Relaxed structures: TaAs

Biaxial strain was applied to TaAs in the (0001) plane. Positive strain is tensile. The atoms and the rest of the lattice relaxed, so that the only stress is the imposed one.

TaAs (P-6m2), -3% biaxial strain in the (0001) plane, relaxed in PBE (VASP):
{"group": "P-6m2", "cell": {"a": 3.314, "c": 3.574}, "sites": [["As", "1e", "2/3", "1/3", 0], ["Ta", "1b", 0, 0, 0.5]]}

TaAs (P-6m2), -1.5% biaxial strain in the (0001) plane, relaxed in PBE (VASP):
{"group": "P-6m2", "cell": {"a": 3.366, "c": 3.529}, "sites": [["As", "1e", "2/3", "1/3", 0], ["Ta", "1b", 0, 0, 0.5]]}

TaAs (P-6m2), +1.5% biaxial strain in the (0001) plane, relaxed in PBE (VASP):
{"group": "P-6m2", "cell": {"a": 3.468, "c": 3.445}, "sites": [["As", "1e", "2/3", "1/3", 0], ["Ta", "1b", 0, 0, 0.5]]}

TaAs (P-6m2), +3% biaxial strain in the (0001) plane, relaxed in PBE (VASP):
{"group": "P-6m2", "cell": {"a": 3.519, "c": 3.407}, "sites": [["As", "1e", "2/3", "1/3", 0], ["Ta", "1b", 0, 0, 0.5]]}

TaAs (P-6m2), +3% biaxial strain in the (0001) plane, other dimensions held, relaxed in PBE (VASP):
{"group": "P-6m2", "cell": {"a": 3.519, "c": 3.486}, "sites": [["As", "1e", "2/3", "1/3", 0], ["Ta", "1b", 0, 0, 0.5]]}
